Crystal record: EuCo9Ge4 (I4/mcm)

The starting structure is that of CeCo9Ge4 (I4/mcm), with Ce replaced by Eu.

Method
VASP relaxed the atoms and the lattice in PBE+U, with PBE PAW potentials (Co, Ge_d, Eu), a 520 eV cutoff, Gaussian smearing of 0.1 eV, U = 6 eV on Eu f and 5×5×5 k-points along the computed cell's own vectors. The spins are collinear and spin–orbit coupling is left out, so no moment has an orbital part. An atom's moment is the part within a sphere round it, so the atoms' moments needn't add up to the cell's. In a test, such moments on V to Ni lay typically 0.2 to 0.4 μB from measured ordered moments. In a test, a search of spin orders like the one below ended with antiparallel spins for three in four known antiferromagnets, and with parallel ones for seven in eight ferromagnets.

Computing times, on virtual CPUs of a shared server
Method | k-points | Work | Runs | Total CPU time
PBE+U (VASP) | 5×5×5 | 1 cell of 28 atoms, relaxed | 3 | 26 h
A total includes any relaxation, mostly from another method's geometry, and further runs for band edges, spin states, other properties or references, whose cells and meshes can differ.

The PBE+U formation energy is against the pure elements, each relaxed by the same method, and has no fitted corrections. In a test on known compounds, such values lay typically 0.05 eV per atom from measured enthalpies, and over 0.18 in one case of ten. It doesn't show whether the crystal is stable against other compounds.

Structure
The crystal is tetragonal, I4/mcm (No. 140), with a = 7.908 Å, c = 11.876 Å. These and the sites are of the conventional cell, and the computed one has 28 atoms.

Element | Site | Position | Spin moment in PBE+U (μB)
Co | 4d | 0, 1/2, 0 | 0.78
Co | 16k | 0.1995, 0.0654, 0 | 1.26
Co | 16l | 0.3790, 0.1210, 0.1764 | 0.47
Ge | 16l | 0.1734, 0.3266, 0.1262 | −0.04
Eu | 4a | 0, 0, 1/4 | −6.71

Results
Net spin moment of the 28-atom cell: PBE+U gives 0.37 μB
Formation energy: PBE+U gives −0.202 eV/atom
Volume: PBE+U gives 13.26 Å³ per atom

In PBE+U the state given has antiparallel spins that don't cancel, and no gap or one of under 0.1 eV. Its spins started with sizes of 2.5 μB on Co and 7 μB on Eu. The crystal was first relaxed from a start with the spin of Eu opposed to those of the 3d metals, and one other pattern of signs was then tried at that geometry. The first state is the one given. The other had parallel spins, with a net moment of 28.20 μB for this cell, and lay 3 meV per atom of Co or Eu above it. So small a difference leaves the true order open. The relaxation kept the symmetry of the atoms and their starting spins. Any distortions of under 0.02 Å were then averaged out.